Relaxed structures from a DFT study of vanadium (V, which isn't a vacancy) on Ti's site in TiO2 (I41/amd)

They can include metastable forms and reference structures, such as a clean host or a free molecule. Learned potentials proposed many of the starting structures, and made any amorphous part.

A periodic cell (O48Ti23V, charge +1), relaxed in r2SCAN:
72
Lattice="0 0 9.58 -7.5551 7.5551 0 -9.4438 -1.8888 4.79" pbc="T T T"
Ti -3.784 2.836 1.179
Ti -7.555 6.608 1.217
O -5.655 2.841 1.593
O -9.444 6.629 1.609
O -7.543 2.807 3.181
O -3.75 2.825 3.161
O -11.326 6.591 3.187
O -7.555 6.584 3.191
Ti -5.664 -0.947 3.592
Ti -9.447 2.839 3.577
Ti -5.663 2.832 3.59
Ti -9.446 6.602 3.596
O -5.639 0.944 3.994
O -1.863 0.934 4
O -13.215 4.72 3.998
O -9.434 4.693 4.026
O -5.65 4.715 3.999
O -9.436 0.946 4.07
O -9.451 -0.879 5.612
O -5.683 -0.941 5.581
O -13.213 2.833 5.579
O -9.445 2.773 5.617
O -5.686 2.832 5.575
O -9.452 6.601 5.588
Ti -5.661 0.943 5.972
Ti -1.89 0.946 5.99
V -9.439 0.951 5.984
Ti -13.222 4.723 5.987
Ti -9.447 4.728 6.004
Ti -5.668 4.722 5.987
O -11.271 0.947 6.368
O -7.62 0.947 6.359
O -3.79 0.949 6.385
O -15.113 4.742 6.395
O -11.332 4.712 6.395
O -7.559 4.717 6.401
O -9.438 0.937 7.905
O -5.691 0.943 7.949
O -1.894 0.955 7.975
O -13.219 4.713 7.977
O -9.439 4.737 7.982
O -5.668 4.73 7.978
Ti -11.343 0.936 8.386
Ti -7.55 0.943 8.396
Ti -3.787 0.941 8.379
Ti -15.106 4.718 8.384
Ti -11.334 4.721 8.386
Ti -7.553 4.725 8.388
O -7.568 -0.943 8.788
O -11.305 2.825 8.788
O -7.566 2.84 8.789
O -3.791 2.829 8.784
O -11.34 6.613 8.787
O -7.553 6.636 8.815
O -11.331 0.94 10.36
O -7.571 0.95 10.358
O -3.772 0.948 10.366
O -15.12 4.725 10.372
O -11.335 4.722 10.371
O -7.559 4.735 10.381
Ti -7.551 -0.95 10.78
Ti -11.34 2.835 10.772
Ti -7.551 2.836 10.779
Ti -11.333 6.611 10.776
O -9.449 -0.933 11.197
O -5.669 -0.933 11.185
O -13.222 2.834 11.183
O -9.443 2.837 11.196
O -7.556 -0.93 12.768
O -11.326 2.806 12.769
Ti -9.447 -0.956 13.165
Ti -13.224 2.835 13.17

A periodic cell (O48Ti23V, charge -1, atomic moments summing to 1.9 μB), relaxed in r2SCAN:
72
Lattice="0 0 9.58 -7.5551 7.5551 0 -9.4438 -1.8888 4.79" pbc="T T T"
Ti -3.762 2.838 1.195
Ti -7.56 6.65 1.186
O -5.682 2.833 1.611
O -9.45 6.609 1.603
O -7.561 2.841 3.189
O -3.793 2.837 3.2
O -11.333 6.603 3.184
O -7.557 6.607 3.186
Ti -5.66 -0.946 3.592
Ti -9.444 2.791 3.608
Ti -5.675 2.831 3.589
Ti -9.436 6.595 3.599
O -9.447 0.944 3.969
O -5.664 0.945 3.996
O -1.891 0.94 3.996
O -13.22 4.722 3.995
O -9.449 4.714 4.002
O -5.669 4.729 3.995
O -5.65 -0.95 5.576
O -9.439 -0.941 5.596
O -13.243 2.838 5.576
O -9.441 2.825 5.598
O -5.655 2.845 5.578
O -9.443 6.606 5.577
V -9.447 0.947 6.04
Ti -1.896 0.938 5.985
Ti -5.687 0.95 5.986
Ti -13.223 4.726 5.987
Ti -9.445 4.685 5.977
Ti -5.674 4.726 5.985
O -11.389 0.939 6.399
O -7.497 0.948 6.4
O -3.762 0.945 6.403
O -15.107 4.728 6.397
O -11.334 4.717 6.397
O -7.547 4.734 6.395
O -9.444 0.944 7.964
O -5.653 0.939 7.991
O -1.885 0.934 7.979
O -13.22 4.72 7.979
O -9.44 4.718 7.976
O -5.667 4.724 7.975
Ti -11.344 0.934 8.363
Ti -7.536 0.945 8.364
Ti -3.762 0.937 8.382
Ti -15.109 4.722 8.378
Ti -11.325 4.712 8.382
Ti -7.554 4.728 8.39
O -7.551 -0.941 8.784
O -11.329 2.831 8.786
O -7.547 2.839 8.786
O -3.775 2.833 8.786
O -11.321 6.604 8.785
O -7.549 6.621 8.792
O -11.34 0.942 10.366
O -7.559 0.945 10.366
O -3.797 0.932 10.368
O -15.111 4.729 10.366
O -11.337 4.715 10.367
O -7.563 4.723 10.367
Ti -7.561 -0.932 10.776
Ti -11.332 2.824 10.776
Ti -7.553 2.844 10.774
Ti -11.331 6.614 10.774
O -9.44 -0.936 11.192
O -5.667 -0.947 11.183
O -13.221 2.841 11.184
O -9.448 2.828 11.194
O -7.549 -0.95 12.764
O -11.342 2.834 12.764
Ti -9.435 -0.911 13.187
Ti -13.219 2.828 13.171

A periodic cell (O48Ti23V, atomic moments summing to 0.9 μB), relaxed in r2SCAN:
72
Lattice="0 0 9.58 -7.5551 7.5551 0 -9.4438 -1.8888 4.79" pbc="T T T"
Ti -3.76 2.833 1.189
Ti -7.556 6.631 1.202
O -5.668 2.838 1.605
O -9.45 6.61 1.608
O -7.555 2.814 3.189
O -3.771 2.83 3.181
O -11.333 6.605 3.187
O -7.557 6.596 3.187
Ti -5.666 -0.944 3.593
Ti -9.447 2.845 3.603
Ti -5.673 2.833 3.589
Ti -9.444 6.616 3.596
O -5.651 0.946 3.998
O -1.87 0.945 3.995
O -13.217 4.72 3.996
O -9.442 4.715 4.004
O -5.662 4.722 3.998
O -9.438 0.947 4.079
O -9.447 -0.948 5.597
O -5.664 -0.947 5.578
O -13.228 2.834 5.578
O -9.443 2.834 5.598
O -5.668 2.838 5.577
O -9.45 6.611 5.58
Ti -5.683 0.945 5.983
Ti -1.89 0.943 5.991
V -9.442 0.955 5.988
Ti -13.221 4.721 5.987
Ti -9.444 4.709 5.994
Ti -5.668 4.722 5.988
O -11.334 0.944 6.378
O -7.55 0.944 6.379
O -3.776 0.952 6.397
O -15.108 4.722 6.398
O -11.334 4.728 6.398
O -7.551 4.737 6.398
O -9.444 0.937 7.896
O -5.671 0.939 7.972
O -1.887 0.951 7.982
O -13.22 4.714 7.978
O -9.441 4.725 7.978
O -5.665 4.714 7.977
Ti -11.345 0.944 8.367
Ti -7.543 0.938 8.367
Ti -3.772 0.941 8.38
Ti -15.11 4.72 8.382
Ti -11.332 4.721 8.384
Ti -7.554 4.714 8.387
O -7.563 -0.943 8.784
O -11.31 2.828 8.785
O -7.561 2.831 8.782
O -3.78 2.83 8.788
O -11.328 6.608 8.787
O -7.547 6.617 8.792
O -11.331 0.943 10.356
O -7.571 0.946 10.354
O -3.793 0.938 10.367
O -15.115 4.727 10.37
O -11.34 4.718 10.37
O -7.564 4.72 10.368
Ti -7.559 -0.941 10.779
Ti -11.329 2.829 10.777
Ti -7.551 2.836 10.775
Ti -11.333 6.611 10.778
O -9.446 -0.933 11.201
O -5.672 -0.94 11.186
O -13.218 2.839 11.185
O -9.444 2.835 11.2
O -7.557 -0.933 12.771
O -11.33 2.81 12.77
Ti -9.441 -0.958 13.192
Ti -13.223 2.832 13.172

A periodic cell (O96Ti47V, charge +1), relaxed in r2SCAN:
144
Lattice="0 -7.5551 9.58 0 7.5551 9.58 -11.3326 -7.5551 0" pbc="T T T"
O -3.776 -2.83 0.792
Ti -7.548 -4.725 1.182
Ti 0 -0.948 1.213
O -5.68 -4.721 1.593
O -1.884 -0.929 1.602
O -7.583 -4.722 3.159
O -3.788 -4.723 3.18
O 0.001 -0.953 3.186
O -3.776 -0.946 3.183
Ti -9.441 -8.498 3.592
Ti -9.441 -4.721 3.607
Ti -5.674 -4.722 3.589
Ti -1.891 -0.947 3.592
O -9.46 -6.604 3.996
O -5.675 -6.609 3.994
O -5.675 -2.836 3.994
O -1.89 -2.836 3.999
O -1.868 0.946 3.997
O -9.444 -8.499 5.579
O -9.458 -4.721 5.572
O -5.675 -4.722 5.574
O -1.894 -4.725 5.577
O -5.667 -0.945 5.577
O -1.891 -0.949 5.58
O -1.877 2.83 5.572
Ti -9.437 -10.389 5.985
Ti -9.447 -6.615 5.99
Ti -5.67 -6.611 5.985
Ti -9.447 -2.825 5.99
Ti -5.671 -2.834 5.985
Ti -1.896 -2.84 5.984
Ti -5.661 0.943 5.985
Ti -1.885 0.936 5.989
O -7.56 -6.608 6.394
O -3.779 -6.612 6.395
O -7.56 -2.836 6.394
O -3.78 -2.832 6.397
O -0.001 -2.838 6.403
O -3.772 0.947 6.395
O 0.001 0.938 6.404
O 0 4.727 6.404
O -9.447 -10.408 7.975
O -9.447 -6.619 7.978
O -5.666 -6.613 7.975
O -1.884 -6.595 7.977
O -1.884 -2.853 7.979
O -9.448 -2.828 7.978
O -5.667 -2.834 7.975
O -5.665 0.941 7.975
O -1.884 0.936 7.978
O -1.884 4.726 7.978
Ti -7.553 -10.389 8.381
Ti -7.554 -6.614 8.384
Ti -3.779 -6.611 8.382
Ti -7.556 -2.836 8.384
Ti -3.782 -2.83 8.382
Ti -0.004 -2.827 8.365
Ti -7.552 0.94 8.381
Ti -3.777 0.946 8.383
Ti 0 0.941 8.388
Ti 0 4.722 8.388
O -11.33 -8.525 8.814
O -7.556 -8.504 8.788
O -3.773 -8.496 8.788
O -11.331 -4.723 8.8
O -7.556 -4.725 8.789
O -3.783 -4.72 8.788
O -11.331 -0.922 8.812
O -7.556 -0.945 8.788
O -3.773 -0.945 8.788
O -3.774 2.834 8.789
O -11.331 -12.277 8.859
O -7.572 -10.396 10.372
O -7.558 -6.615 10.372
O -3.764 -6.604 10.373
O -0.002 -6.545 10.398
O -0.001 -2.902 10.403
O -7.559 -2.834 10.372
O -3.764 -2.836 10.373
O -7.571 0.947 10.373
O -3.776 0.945 10.372
O -0.001 0.932 10.382
O 0 4.733 10.382
V -11.327 -12.276 10.774
Ti -7.555 -8.503 10.775
Ti -3.778 -8.497 10.776
Ti -7.554 -4.725 10.773
Ti -3.78 -4.72 10.762
Ti -7.554 -0.947 10.775
Ti -3.777 -0.943 10.775
Ti 0 -0.94 10.793
Ti -3.776 2.836 10.774
Ti 0.001 2.833 10.786
O -9.513 -12.278 11.15
O -9.448 -8.515 11.182
O -5.666 -8.5 11.179
O -9.442 -4.721 11.183
O -5.651 -4.721 11.174
O -1.82 -4.723 11.156
O -1.883 -0.96 11.182
O -9.448 -0.928 11.181
O -5.666 -0.944 11.179
O -1.889 2.833 11.184
O -11.329 -12.279 12.693
O -3.749 -4.724 12.742
O -7.556 -8.5 12.763
O -7.544 -4.724 12.76
O -7.556 -0.946 12.763
O -3.776 -0.947 12.763
O 0.001 -0.938 12.766
O 0 2.832 12.767
Ti -9.441 -8.497 13.173
Ti -5.666 -8.5 13.17
Ti -9.439 -4.719 13.17
Ti -5.66 -4.723 13.169
Ti -1.893 -4.726 13.181
Ti -5.666 -0.945 13.17
Ti -1.891 -0.949 13.172
Ti -1.893 2.829 13.17
O -9.46 -10.39 13.577
O -9.439 -6.609 13.578
O -5.655 -6.609 13.574
O -9.439 -2.831 13.577
O -5.655 -2.836 13.575
O -1.867 -2.842 13.576
O -1.89 0.94 13.578
O -9.445 -8.496 15.16
O -9.442 -4.72 15.157
O -5.661 -4.723 15.154
O -5.667 -0.945 15.156
O -1.89 -0.946 15.159
Ti -9.438 -6.605 15.565
Ti -5.661 -2.834 15.565
Ti -1.885 -2.832 15.569
Ti -1.895 0.944 15.565
O -7.553 -6.611 15.975
O -7.553 -2.831 15.974
O -3.772 -2.836 15.974
O 0 0.952 15.983
O -9.448 -6.594 17.557
O -5.665 -2.834 17.555
Ti 0 0.936 17.949
Ti -3.777 -2.831 17.963
O -7.545 -4.725 18.367

A periodic cell (O96Ti47V, charge -1, atomic moments summing to 1.9 μB), relaxed in r2SCAN:
144
Lattice="0 -7.5551 9.58 0 7.5551 9.58 -11.3326 -7.5551 0" pbc="T T T"
O -3.776 -2.83 0.787
Ti -7.564 -4.724 1.197
Ti -0.003 -0.912 1.185
O -5.648 -4.72 1.616
O -1.896 -0.938 1.605
O -7.533 -4.723 3.205
O -3.764 -4.722 3.191
O -3.779 -0.942 3.186
O -0.001 -0.938 3.185
Ti -9.447 -8.497 3.589
Ti -9.426 -4.722 3.569
Ti -5.652 -4.721 3.591
Ti -1.887 -0.946 3.589
O -9.442 -6.609 3.995
O -5.657 -6.611 4
O -5.658 -2.83 4.001
O -1.883 -2.833 3.998
O -1.89 0.944 3.994
O -9.448 -8.495 5.58
O -9.447 -4.72 5.578
O -5.662 -4.721 5.585
O -1.889 -4.722 5.584
O -5.669 -0.943 5.582
O -1.888 -0.942 5.579
O -1.891 2.833 5.578
Ti -9.448 -10.383 5.988
Ti -9.449 -6.603 5.984
Ti -5.667 -6.609 5.987
Ti -9.449 -2.836 5.984
Ti -5.667 -2.832 5.988
Ti -1.887 -2.831 5.989
Ti -1.886 0.949 5.984
O -7.558 -6.608 6.391
O -3.779 -6.61 6.39
O -7.557 -2.833 6.391
O -3.779 -2.829 6.389
O -0.001 -2.834 6.394
O -3.778 0.948 6.391
O -0.001 0.945 6.392
O -0.002 4.723 6.393
O -9.44 -10.381 7.974
O -9.445 -6.613 7.973
O -5.669 -6.611 7.972
O -1.895 -6.618 7.972
O -9.446 -2.833 7.974
O -5.67 -2.832 7.973
O -1.895 -2.825 7.972
O -5.665 0.944 7.973
O -1.89 0.943 7.973
O -1.89 4.722 7.974
Ti -11.331 -10.422 8.397
Ti -7.555 -10.392 8.381
Ti -7.558 -6.613 8.381
Ti -3.778 -6.606 8.381
Ti -0.002 -6.578 8.397
Ti -7.559 -2.836 8.381
Ti -3.778 -2.83 8.381
Ti -7.556 0.943 8.381
Ti -3.776 0.948 8.381
Ti 0 0.935 8.392
Ti -0.002 4.731 8.392
O -7.553 -8.499 8.785
O -3.779 -8.499 8.784
O -7.557 -4.724 8.786
O -3.781 -4.719 8.781
O -0.003 -4.721 8.754
O -7.555 -0.949 8.785
O -3.779 -0.938 8.785
O -0.002 -0.948 8.788
O -3.776 2.836 8.787
O 0 2.833 8.784
O -0.001 6.616 8.787
O -7.539 -10.382 10.362
O -7.56 -6.611 10.366
O -3.798 -6.615 10.361
O 0.001 -6.602 10.377
O -7.56 -2.836 10.367
O -3.795 -2.823 10.362
O 0 -2.841 10.379
O -7.539 0.935 10.362
O -3.776 0.948 10.367
O -0.001 0.944 10.367
O -0.002 4.724 10.367
Ti -7.556 -8.502 10.775
Ti -3.779 -8.494 10.774
Ti -7.556 -4.724 10.778
Ti -3.771 -4.718 10.776
V -0.002 -4.72 10.824
Ti 0 -0.973 10.765
Ti -7.556 -0.946 10.776
Ti -3.778 -0.942 10.776
Ti -3.778 2.837 10.778
Ti -0.001 2.835 10.765
O -9.388 -12.275 11.192
O -9.438 -8.501 11.186
O -5.667 -8.498 11.188
O -9.448 -4.72 11.186
O -5.686 -4.72 11.195
O -1.946 -4.722 11.191
O -9.439 -0.942 11.186
O -5.667 -0.943 11.188
O -1.895 -0.947 11.186
O -1.886 2.834 11.186
O -7.555 -8.501 12.766
O -7.569 -4.722 12.77
O -3.8 -4.72 12.783
O 0 -4.72 12.751
O 0 -0.952 12.765
O -7.555 -0.942 12.767
O -3.778 -0.945 12.767
O 0 2.833 12.764
Ti -1.905 -4.724 13.148
Ti -9.447 -8.499 13.17
Ti -5.667 -8.498 13.172
Ti -9.451 -4.72 13.174
Ti -5.679 -4.72 13.171
Ti -5.667 -0.943 13.171
Ti -1.886 -0.947 13.17
Ti -1.882 2.832 13.174
O -9.44 -10.386 13.576
O -9.448 -6.61 13.579
O -5.673 -6.611 13.58
O -9.448 -2.831 13.579
O -5.674 -2.83 13.58
O -1.891 -2.833 13.577
O -1.882 0.943 13.579
O -9.449 -8.5 15.161
O -9.447 -4.719 15.163
O -5.674 -4.721 15.165
O -5.668 -0.943 15.162
O -1.889 -0.948 15.161
Ti -9.448 -6.611 15.568
Ti -5.669 -6.609 15.567
Ti -5.668 -2.832 15.567
Ti -1.887 -2.84 15.564
Ti -1.888 0.94 15.568
O -7.556 -6.611 15.97
O -7.556 -2.83 15.97
O -3.778 -2.833 15.971
O -0.002 0.947 15.974
O -9.441 -6.617 17.553
O -5.665 -2.833 17.552
Ti -3.776 -2.83 17.961
O -7.552 -4.724 18.361

A periodic cell (O96Ti47V, atomic moments summing to 0.9 μB), relaxed in r2SCAN:
144
Lattice="0 -7.5551 9.58 0 7.5551 9.58 -11.3326 -7.5551 0" pbc="T T T"
O -3.78 -2.831 0.788
Ti -7.569 -4.725 1.191
Ti 0 -0.93 1.203
O -5.669 -4.721 1.606
O -1.891 -0.949 1.608
O -7.558 -4.723 3.184
O -3.777 -4.723 3.185
O 0.001 -0.951 3.187
O -3.777 -0.943 3.187
Ti -9.443 -8.5 3.591
Ti -9.429 -4.722 3.576
Ti -5.662 -4.722 3.589
Ti -5.665 -0.944 3.591
Ti -1.888 -0.948 3.592
O -9.456 -6.606 3.991
O -5.664 -6.61 3.998
O -5.665 -2.834 3.998
O -1.886 -2.836 4.002
O -1.873 0.945 3.992
O -9.446 -8.497 5.58
O -9.454 -4.721 5.567
O -5.665 -4.722 5.58
O -1.889 -4.724 5.582
O -5.668 -0.945 5.58
O -1.889 -0.947 5.581
O -1.883 2.831 5.568
Ti -9.445 -10.387 5.99
Ti -9.446 -6.607 5.983
Ti -5.666 -6.611 5.987
Ti -9.447 -2.832 5.982
Ti -5.667 -2.834 5.987
Ti -1.888 -2.837 5.989
Ti -5.666 0.944 5.987
Ti -1.886 0.943 5.983
O -7.557 -6.607 6.391
O -3.775 -6.612 6.396
O -7.557 -2.837 6.391
O -3.776 -2.83 6.396
O 0 -2.836 6.406
O -3.776 0.949 6.391
O 0 0.945 6.393
O 0 4.721 6.393
O -9.447 -10.403 7.981
O -9.445 -6.61 7.971
O -5.667 -6.613 7.974
O -1.884 -6.597 7.982
O -9.445 -2.836 7.972
O -5.667 -2.832 7.974
O -1.885 -2.848 7.982
O -5.665 0.942 7.974
O -1.887 0.945 7.972
O -1.887 4.719 7.971
Ti -7.554 -10.391 8.384
Ti -7.555 -6.614 8.381
Ti -3.777 -6.608 8.384
Ti -7.557 -2.837 8.381
Ti -3.78 -2.829 8.384
Ti -0.002 -2.818 8.396
Ti -7.553 0.94 8.384
Ti -3.776 0.948 8.381
Ti 0 0.947 8.384
Ti 0.001 4.718 8.384
O -7.558 -8.502 8.786
O -3.771 -8.498 8.786
O -11.331 -4.723 8.787
O -7.554 -4.725 8.787
O -3.782 -4.719 8.788
O -11.331 -0.942 8.788
O -7.559 -0.948 8.786
O -3.771 -0.941 8.786
O 0.001 -0.948 8.79
O -3.776 2.836 8.787
O 0.001 -4.721 8.869
O -7.552 -10.388 10.368
O -7.553 -6.613 10.368
O -3.782 -6.611 10.368
O 0 -6.611 10.381
O -7.554 -2.837 10.368
O -3.783 -2.827 10.368
O 0 -2.834 10.383
O -7.55 0.938 10.367
O -3.78 0.948 10.368
O 0 0.943 10.367
O -0.001 4.723 10.367
Ti -7.554 -8.502 10.776
Ti -3.777 -8.497 10.777
Ti -7.549 -4.725 10.776
Ti -3.764 -4.718 10.771
V -0.002 -4.716 10.776
Ti 0.001 -0.954 10.783
Ti -7.554 -0.948 10.776
Ti -3.777 -0.941 10.777
Ti -3.782 2.836 10.776
Ti 0.001 2.834 10.777
O -9.445 -12.277 11.172
O -9.44 -8.493 11.187
O -5.666 -8.499 11.185
O -9.442 -4.721 11.186
O -5.663 -4.722 11.186
O -1.888 -4.721 11.172
O -9.44 -0.95 11.187
O -5.665 -0.944 11.185
O -1.891 -0.938 11.187
O -1.89 2.834 11.186
O 0 -4.722 12.684
O -7.554 -8.502 12.767
O -7.555 -4.723 12.765
O -3.773 -4.722 12.765
O -7.554 -0.943 12.767
O -3.777 -0.948 12.767
O 0.001 -0.938 12.766
O 0.001 2.833 12.765
Ti -9.443 -8.497 13.172
Ti -9.444 -4.72 13.172
Ti -5.67 -4.722 13.169
Ti -1.903 -4.724 13.157
Ti -5.665 -0.945 13.171
Ti -1.888 -0.945 13.172
Ti -1.887 2.83 13.172
O -9.456 -10.389 13.572
O -9.442 -6.608 13.582
O -5.665 -6.61 13.578
O -9.443 -2.832 13.582
O -5.665 -2.834 13.578
O -1.872 -2.838 13.571
O -1.886 0.943 13.582
O -9.447 -8.498 15.161
O -9.446 -4.72 15.162
O -5.67 -4.722 15.161
O -5.667 -0.945 15.161
O -1.888 -0.947 15.16
Ti -9.445 -6.607 15.57
Ti -5.666 -2.834 15.567
Ti -1.886 -2.837 15.563
Ti -1.886 0.943 15.57
O -7.557 -6.613 15.976
O -7.557 -2.83 15.975
O -3.775 -2.836 15.971
O 0.001 0.951 15.986
O -9.447 -6.598 17.562
O -5.665 -2.833 17.554
Ti -11.331 -6.626 17.98
Ti -3.776 -2.831 17.961
O -7.548 -4.725 18.366

A periodic cell (O48Ti23V, charge +1), relaxed in HSE06:
72
Lattice="0 0 9.58 -7.5551 7.5551 0 -9.4438 -1.8888 4.79" pbc="T T T"
Ti -3.785 2.835 1.174
Ti -7.554 6.606 1.22
O -5.656 2.842 1.604
O -9.442 6.63 1.623
O -3.745 2.824 3.144
O -7.544 2.808 3.17
O -11.325 6.59 3.174
O -7.555 6.583 3.181
Ti -5.664 -0.949 3.591
Ti -9.449 2.841 3.582
Ti -5.663 2.834 3.589
Ti -9.446 6.604 3.598
O -5.638 0.945 4.001
O -1.863 0.936 4.01
O -13.215 4.72 4.01
O -9.434 4.689 4.042
O -5.648 4.716 4.01
O -9.437 0.945 4.094
O -9.451 -0.865 5.607
O -5.684 -0.94 5.567
O -13.215 2.831 5.567
O -9.448 2.756 5.614
O -5.686 2.829 5.562
O -9.453 6.601 5.579
V -9.437 0.949 5.987
Ti -5.657 0.942 5.965
Ti -1.889 0.945 5.988
Ti -13.221 4.722 5.987
Ti -9.446 4.731 6.01
Ti -5.67 4.72 5.987
O -11.257 0.949 6.371
O -7.634 0.949 6.363
O -3.79 0.949 6.396
O -15.114 4.742 6.408
O -11.331 4.714 6.408
O -7.56 4.715 6.414
O -9.439 0.938 7.884
O -5.695 0.941 7.931
O -1.894 0.954 7.962
O -13.219 4.714 7.964
O -9.44 4.736 7.973
O -5.669 4.729 7.966
Ti -11.343 0.939 8.385
Ti -7.55 0.942 8.394
Ti -3.785 0.941 8.379
Ti -15.106 4.719 8.385
Ti -11.336 4.723 8.386
Ti -7.554 4.724 8.389
O -7.565 -0.941 8.799
O -11.308 2.825 8.801
O -7.564 2.839 8.801
O -3.792 2.829 8.792
O -11.34 6.614 8.798
O -7.551 6.64 8.831
O -11.333 0.941 10.346
O -7.569 0.95 10.343
O -3.773 0.95 10.352
O -15.121 4.724 10.361
O -11.335 4.722 10.36
O -7.559 4.735 10.371
Ti -7.549 -0.952 10.779
Ti -11.34 2.837 10.774
Ti -7.551 2.837 10.778
Ti -11.33 6.613 10.776
O -9.449 -0.933 11.213
O -5.669 -0.933 11.195
O -13.222 2.834 11.194
O -9.442 2.836 11.214
O -7.558 -0.933 12.756
O -11.325 2.807 12.758
Ti -9.446 -0.957 13.167
Ti -13.225 2.837 13.17

A periodic cell (O48Ti23V, net moment 1 μB), relaxed in HSE06:
72
Lattice="0 0 9.58 -7.5551 7.5551 0 -9.4438 -1.8888 4.79" pbc="T T T"
Ti -3.766 2.835 1.19
Ti -7.557 6.631 1.204
O -5.674 2.838 1.619
O -9.452 6.613 1.618
O -7.554 2.813 3.178
O -3.771 2.829 3.17
O -11.33 6.606 3.173
O -7.554 6.6 3.176
Ti -5.662 -0.947 3.594
Ti -9.445 2.849 3.608
Ti -5.673 2.831 3.59
Ti -9.442 6.616 3.595
O -5.655 0.944 4.01
O -1.87 0.943 4.005
O -13.216 4.718 4.007
O -9.441 4.715 4.015
O -5.662 4.719 4.01
O -9.439 0.944 4.095
O -9.449 -0.95 5.584
O -5.668 -0.945 5.567
O -13.229 2.837 5.565
O -9.447 2.843 5.587
O -5.67 2.84 5.567
O -9.449 6.617 5.566
Ti -5.683 0.946 5.981
Ti -1.891 0.946 5.989
V -9.449 0.959 5.987
Ti -13.223 4.724 5.987
Ti -9.445 4.714 5.994
Ti -5.669 4.724 5.987
O -11.344 0.946 6.391
O -7.551 0.947 6.391
O -3.776 0.953 6.41
O -15.11 4.724 6.41
O -11.336 4.729 6.41
O -7.553 4.734 6.409
O -9.441 0.938 7.879
O -5.666 0.936 7.96
O -1.882 0.949 7.971
O -13.217 4.714 7.967
O -9.438 4.72 7.965
O -5.663 4.712 7.964
Ti -11.349 0.943 8.365
Ti -7.535 0.936 8.365
Ti -3.768 0.939 8.38
Ti -15.108 4.717 8.382
Ti -11.331 4.72 8.383
Ti -7.552 4.71 8.388
O -7.562 -0.945 8.795
O -11.311 2.826 8.796
O -7.559 2.826 8.793
O -3.775 2.827 8.801
O -11.323 6.607 8.798
O -7.546 6.612 8.804
O -11.332 0.946 10.344
O -7.57 0.946 10.343
O -3.79 0.941 10.357
O -15.116 4.729 10.358
O -11.34 4.719 10.357
O -7.564 4.72 10.356
Ti -7.561 -0.94 10.779
Ti -11.331 2.83 10.777
Ti -7.554 2.837 10.775
Ti -11.335 6.612 10.777
O -9.447 -0.932 11.212
O -5.675 -0.94 11.199
O -13.22 2.839 11.197
O -9.447 2.834 11.213
O -7.554 -0.935 12.76
O -11.326 2.811 12.759
Ti -9.438 -0.966 13.194
Ti -13.221 2.83 13.171

A periodic cell (O48Ti23V, charge -1, net moment 2 μB), relaxed in HSE06:
72
Lattice="0 0 9.58 -7.5551 7.5551 0 -9.4438 -1.8888 4.79" pbc="T T T"
Ti -3.767 2.836 1.202
Ti -7.559 6.644 1.178
O -5.687 2.835 1.629
O -9.447 6.613 1.611
O -7.566 2.837 3.181
O -3.806 2.834 3.2
O -11.333 6.609 3.172
O -7.556 6.618 3.171
Ti -5.661 -0.945 3.591
Ti -9.447 2.796 3.604
Ti -5.68 2.831 3.594
Ti -9.437 6.604 3.597
O -9.444 0.944 3.959
O -5.672 0.944 4.013
O -1.891 0.948 4.006
O -13.217 4.722 4.008
O -9.446 4.73 4.002
O -5.675 4.729 4.01
O -9.442 -0.967 5.561
O -5.652 -0.953 5.565
O -13.246 2.839 5.565
O -5.66 2.843 5.571
O -9.446 2.854 5.561
O -9.443 6.614 5.56
V -9.446 0.946 6.037
Ti -5.679 0.947 5.993
Ti -1.893 0.94 5.985
Ti -13.222 4.724 5.987
Ti -9.444 4.69 5.968
Ti -5.673 4.725 5.987
O -11.415 0.947 6.427
O -7.473 0.947 6.428
O -3.756 0.948 6.418
O -15.107 4.729 6.407
O -11.334 4.722 6.406
O -7.551 4.732 6.402
O -9.444 0.941 7.968
O -5.64 0.936 7.99
O -1.879 0.933 7.969
O -13.221 4.718 7.965
O -9.443 4.704 7.96
O -5.668 4.714 7.962
Ti -11.348 0.939 8.366
Ti -7.534 0.943 8.368
Ti -3.759 0.94 8.385
Ti -15.112 4.722 8.38
Ti -11.326 4.714 8.381
Ti -7.557 4.723 8.387
O -7.546 -0.944 8.797
O -11.332 2.833 8.798
O -7.544 2.831 8.798
O -3.762 2.834 8.803
O -11.312 6.604 8.8
O -7.547 6.604 8.794
O -11.341 0.945 10.363
O -7.557 0.942 10.363
O -3.794 0.933 10.36
O -15.112 4.726 10.355
O -11.339 4.717 10.355
O -7.565 4.715 10.351
Ti -7.559 -0.933 10.777
Ti -11.331 2.825 10.778
Ti -7.553 2.84 10.776
Ti -11.33 6.612 10.776
O -9.438 -0.939 11.194
O -5.664 -0.945 11.195
O -13.223 2.843 11.196
O -9.449 2.833 11.196
O -7.547 -0.953 12.754
O -11.343 2.833 12.754
Ti -9.436 -0.915 13.182
Ti -13.222 2.828 13.171
